Relaxed structures: MgSiO3

In MgSiO3, one Si atom in 8 was replaced by Mn, Cu or Te. All runs used one cell of 40 atoms, in which the atoms and the lattice relaxed.

Mn substituting for Si in MgSiO3 (R-3), 1 in 8, spin-polarized, relaxed in r2SCAN:
{"group": "R3", "cell": {"a": 9.515, "c": 13.576}, "sites": [["Mg", "3a", 0, 0, 0.1405], ["Mg", "3a", 0, 0, 0.8596], ["Mg", "9b", 0.1655, 0.3337, 0.1937], ["Mg", "9b", 0.1665, 0.8308, 0.4739], ["Mn", "3a", 0, 0, 0.3425], ["O", "9b", 0.004, 0.1871, 0.0733], ["O", "9b", 0.0056, 0.6906, 0.073], ["O", "9b", 0.0189, 0.161, 0.7401], ["O", "9b", 0.0237, 0.8515, 0.5929], ["O", "9b", 0.0252, 0.3519, 0.5935], ["O", "9b", 0.15, 0.673, 0.593], ["O", "9b", 0.169, 0.1466, 0.2572], ["O", "9b", 0.176, 0.4835, 0.0757], ["Si", "3a", 0, 0, 0.6575], ["Si", "9b", 0, 0.5003, 0.3423], ["Si", "9b", 0.0038, 0.5013, 0.6581]]}

Mn substituting for Si in MgSiO3 (R-3), 1 in 8, spin-polarized, relaxed in PBEsol:
{"group": "R3", "cell": {"a": 9.541, "c": 13.598}, "sites": [["Mg", "3a", 0, 0, 0.1403], ["Mg", "3a", 0, 0, 0.8602], ["Mg", "9b", 0.1655, 0.3336, 0.1942], ["Mg", "9b", 0.1664, 0.831, 0.4733], ["Mn", "3a", 0, 0, 0.3423], ["O", "9b", 0.0043, 0.1877, 0.0735], ["O", "9b", 0.0057, 0.6909, 0.0733], ["O", "9b", 0.019, 0.1608, 0.7403], ["O", "9b", 0.0241, 0.8517, 0.5927], ["O", "9b", 0.0254, 0.352, 0.5933], ["O", "9b", 0.1497, 0.6732, 0.5928], ["O", "9b", 0.1684, 0.1459, 0.2571], ["O", "9b", 0.1771, 0.484, 0.0756], ["Si", "3a", 0, 0, 0.6576], ["Si", "9b", 0.0034, 0.5012, 0.6582], ["Si", "9b", 0.1664, 0.8331, 0.6755]]}

Mn substituting for Si in MgSiO3 (R-3), 1 in 8, spin-polarized, relaxed in r2SCAN+rVV10:
{"group": "R3", "cell": {"a": 9.5, "c": 13.535}, "sites": [["Mg", "3a", 0, 0, 0.1407], ["Mg", "3a", 0, 0, 0.8594], ["Mg", "9b", 0.1654, 0.3337, 0.1936], ["Mg", "9b", 0.1665, 0.8308, 0.4741], ["Mn", "3a", 0, 0, 0.3426], ["O", "9b", 0.004, 0.187, 0.0735], ["O", "9b", 0.0056, 0.6905, 0.0732], ["O", "9b", 0.0187, 0.161, 0.7403], ["O", "9b", 0.0236, 0.8513, 0.5927], ["O", "9b", 0.0251, 0.3518, 0.5933], ["O", "9b", 0.1501, 0.673, 0.5928], ["O", "9b", 0.169, 0.1467, 0.257], ["O", "9b", 0.1759, 0.4836, 0.0758], ["Si", "3a", 0, 0, 0.6573], ["Si", "9b", 0, 0.5003, 0.3424], ["Si", "9b", 0.0037, 0.5012, 0.658]]}

Cu substituting for Si in MgSiO3 (R-3), 1 in 8, spin-polarized, relaxed in r2SCAN:
{"group": "R3", "cell": {"a": 9.524, "c": 13.571}, "sites": [["Cu", "3a", 0, 0, 0.3426], ["Mg", "3a", 0, 0, 0.1431], ["Mg", "3a", 0, 0, 0.8595], ["Mg", "9b", 0.1652, 0.3346, 0.1945], ["Mg", "9b", 0.1659, 0.8302, 0.4735], ["O", "9b", 0.0037, 0.1867, 0.0734], ["O", "9b", 0.0049, 0.6907, 0.0732], ["O", "9b", 0.0188, 0.1608, 0.7401], ["O", "9b", 0.0237, 0.8516, 0.5928], ["O", "9b", 0.0267, 0.3524, 0.5932], ["O", "9b", 0.1498, 0.6725, 0.5931], ["O", "9b", 0.1719, 0.1482, 0.256], ["O", "9b", 0.172, 0.4787, 0.0754], ["Si", "3a", 0, 0, 0.6575], ["Si", "9b", 0.0003, 0.5007, 0.3422], ["Si", "9b", 0.0036, 0.5007, 0.6583]]}

Cu substituting for Si in MgSiO3 (R-3), 1 in 8, spin-polarized, relaxed in PBEsol:
{"group": "R3", "cell": {"a": 9.554, "c": 13.595}, "sites": [["Cu", "3a", 0, 0, 0.3427], ["Mg", "3a", 0, 0, 0.143], ["Mg", "3a", 0, 0, 0.8601], ["Mg", "9b", 0.1651, 0.3346, 0.1952], ["Mg", "9b", 0.1658, 0.8302, 0.4729], ["O", "9b", 0.004, 0.1872, 0.0736], ["O", "9b", 0.005, 0.6911, 0.0734], ["O", "9b", 0.0189, 0.1606, 0.7403], ["O", "9b", 0.0241, 0.8519, 0.5926], ["O", "9b", 0.0272, 0.3527, 0.593], ["O", "9b", 0.1495, 0.6727, 0.5929], ["O", "9b", 0.1718, 0.1477, 0.2558], ["O", "9b", 0.1722, 0.4784, 0.0755], ["Si", "3a", 0, 0, 0.6576], ["Si", "9b", 0.0004, 0.5006, 0.342], ["Si", "9b", 0.0035, 0.5008, 0.6584]]}

Cu substituting for Si in MgSiO3 (R-3), 1 in 8, spin-polarized, relaxed in r2SCAN+rVV10:
{"group": "R3", "cell": {"a": 9.509, "c": 13.53}, "sites": [["Cu", "3a", 0, 0, 0.3426], ["Mg", "3a", 0, 0, 0.1432], ["Mg", "3a", 0, 0, 0.8594], ["Mg", "9b", 0.1652, 0.3345, 0.1943], ["Mg", "9b", 0.1659, 0.8302, 0.4737], ["O", "9b", 0.0038, 0.1867, 0.0736], ["O", "9b", 0.005, 0.6906, 0.0734], ["O", "9b", 0.0187, 0.1608, 0.7403], ["O", "9b", 0.0236, 0.8515, 0.5926], ["O", "9b", 0.0266, 0.3522, 0.593], ["O", "9b", 0.1499, 0.6725, 0.593], ["O", "9b", 0.1717, 0.1482, 0.2558], ["O", "9b", 0.172, 0.479, 0.0755], ["Si", "3a", 0, 0, 0.6573], ["Si", "9b", 0.0003, 0.5007, 0.3423], ["Si", "9b", 0.0035, 0.5007, 0.6582]]}

Te substituting for Si in MgSiO3 (R-3), 1 in 8, relaxed in r2SCAN:
{"group": "R3", "cell": {"a": 9.691, "c": 13.562}, "sites": [["Mg", "3a", 0, 0, 0.1421], ["Mg", "3a", 0, 0, 0.8608], ["Mg", "9b", 0.0043, 0.4981, 0.8634], ["Mg", "9b", 0.1711, 0.8241, 0.4734], ["O", "9b", 0.0095, 0.6939, 0.0717], ["O", "9b", 0.0202, 0.8493, 0.5908], ["O", "9b", 0.0256, 0.1616, 0.7387], ["O", "9b", 0.0334, 0.3543, 0.5919], ["O", "9b", 0.1398, 0.4472, 0.0778], ["O", "9b", 0.1478, 0.6705, 0.5901], ["O", "9b", 0.1631, 0.4905, 0.7359], ["O", "9b", 0.1735, 0.1428, 0.2593], ["Si", "3a", 0, 0, 0.6558], ["Si", "9b", 0.0159, 0.5013, 0.6585], ["Si", "9b", 0.1624, 0.8281, 0.6747], ["Te", "3a", 0, 0, 0.3625]]}

Te substituting for Si in MgSiO3 (R-3), 1 in 8, relaxed in PBEsol:
{"group": "R3", "cell": {"a": 9.715, "c": 13.603}, "sites": [["Mg", "3a", 0, 0, 0.1415], ["Mg", "3a", 0, 0, 0.8616], ["Mg", "9b", 0.0043, 0.4985, 0.864], ["Mg", "9b", 0.1708, 0.8239, 0.4731], ["O", "9b", 0.0095, 0.694, 0.0716], ["O", "9b", 0.0209, 0.8498, 0.5909], ["O", "9b", 0.0255, 0.1614, 0.7391], ["O", "9b", 0.0329, 0.3541, 0.5921], ["O", "9b", 0.1416, 0.4483, 0.0787], ["O", "9b", 0.1481, 0.6713, 0.5899], ["O", "9b", 0.1622, 0.4903, 0.7359], ["O", "9b", 0.175, 0.1431, 0.258], ["Si", "3a", 0, 0, 0.6561], ["Si", "9b", 0.0157, 0.5018, 0.6585], ["Si", "9b", 0.1628, 0.8286, 0.6746], ["Te", "3a", 0, 0, 0.3616]]}

Te substituting for Si in MgSiO3 (R-3), 1 in 8, relaxed in r2SCAN+rVV10:
{"group": "R3", "cell": {"a": 9.675, "c": 13.509}, "sites": [["Mg", "3a", 0, 0, 0.1428], ["Mg", "3a", 0, 0, 0.8606], ["Mg", "9b", 0.0048, 0.4982, 0.8632], ["Mg", "9b", 0.1708, 0.8237, 0.4735], ["O", "9b", 0.0098, 0.694, 0.072], ["O", "9b", 0.0199, 0.8491, 0.5904], ["O", "9b", 0.0256, 0.1616, 0.7389], ["O", "9b", 0.0336, 0.3544, 0.5916], ["O", "9b", 0.1391, 0.4472, 0.0776], ["O", "9b", 0.1478, 0.6704, 0.5899], ["O", "9b", 0.1631, 0.4906, 0.7362], ["O", "9b", 0.1732, 0.1427, 0.2594], ["Si", "3a", 0, 0, 0.6554], ["Si", "9b", 0.0158, 0.5012, 0.6583], ["Si", "9b", 0.1624, 0.828, 0.6749], ["Te", "3a", 0, 0, 0.3635]]}
